Relaxed structures: WTiRu2O8

The amount of F in WTiRu2O8 was varied, by putting it in place of one O atom (site 1 of 4) in cells of 48, 24 and 12 atoms. In each cell the atoms and the lattice relaxed.

F substituting for O (site 1 of 4) in WTiRu2O8 (Cmm2), 3.12% F, relaxed in PBE:
48
Lattice="-0.0035 6.6984 -5.757 0.0035 6.6984 5.757 6.8201 0 5.7611" pbc="T T T"
O 1.291 6.698 -4.297
O 1.498 6.698 -1.533
Ti 3.44 6.698 -1.28
O 0.014 4.721 -0.105
Ru 0.072 6.698 -0.119
O 0.014 8.675 -0.105
O 3.42 5.292 -0.009
O 3.42 8.105 -0.009
Ru 3.405 3.355 0.12
Ru 3.405 10.042 0.12
Ru 3.409 6.698 1.394
O 1.938 3.358 1.515
O 4.869 3.352 1.505
O 1.346 6.698 1.461
O 5.49 6.698 1.483
O 1.938 10.039 1.515
O 4.869 10.044 1.505
O 3.384 1.394 2.844
W 3.402 3.35 2.803
W 3.402 10.047 2.803
O 3.384 12.003 2.844
O 6.814 4.75 2.913
O 3.414 5.313 2.872
O 3.414 8.084 2.872
O 6.814 8.647 2.913
W 6.808 6.698 3.007
W 0.118 6.698 3.08
O 4.725 3.338 4.269
O 2.083 3.356 4.279
O 1.507 6.698 4.299
O 5.372 6.698 4.277
O 2.083 10.04 4.279
O 4.725 10.059 4.269
Ti 6.815 3.359 4.414
Ti 6.815 10.038 4.414
Ti 3.464 6.698 4.498
O 6.81 1.972 5.679
O 6.81 11.425 5.679
O 3.396 5.282 5.755
O 3.396 8.115 5.755
Ru 3.258 6.698 7.139
Ru 6.812 3.352 7.156
F 5.472 6.698 7.204
Ru 6.812 10.044 7.156
O 6.816 4.804 8.62
O 6.816 8.593 8.62
O 5.374 6.698 9.977
Ru 6.807 6.698 11.457

F substituting for O (site 1 of 4) in WTiRu2O8 (Cmm2), 6.25% F, relaxed in PBE:
24
Lattice="0 6.6817 0 6.859 0 0.0097 -3.4379 -3.3409 -5.7784" pbc="T T T"
Ru 3.408 0 -4.359
Ru -0.161 3.341 -4.375
O -1.349 0 -4.272
O 1.339 0 -4.284
O -2.129 3.341 -4.322
F 2.054 3.341 -4.303
O 3.428 -1.448 -2.899
O 3.428 1.448 -2.899
O -0.036 1.948 -2.874
O -0.036 4.733 -2.874
W -0.028 0 -2.783
W 3.543 3.341 -2.65
O 1.469 0 -1.543
O 5.379 0 -1.501
O 2.001 3.341 -1.513
O 4.945 3.341 -1.449
Ti 3.421 0 -1.3
Ti 0.078 3.341 -1.322
Ru 0.038 0 -0.113
O 3.4 1.385 -0.05
O 0.024 1.962 -0.073
O 0.024 4.72 -0.073
O 3.4 5.297 -0.05
Ru 3.439 3.341 -0.024

F substituting for O (site 1 of 4) in WTiRu2O8 (Cmm2), 12.5% F, relaxed in PBE:
12
Lattice="3.4768 -3.3337 0.0114 3.4768 3.3337 0.0114 0.0195 0 5.7873" pbc="T T T"
Ru 3.323 0 1.431
O 1.331 0 1.488
F 5.572 0 1.499
O 3.441 -1.439 2.888
O 3.441 1.439 2.888
W 0.119 0 3.117
O 1.55 0 4.311
O 5.516 0 4.291
Ti 3.573 0 4.461
O 3.496 -1.357 5.723
Ru 0.057 0 5.697
O 3.496 1.357 5.723
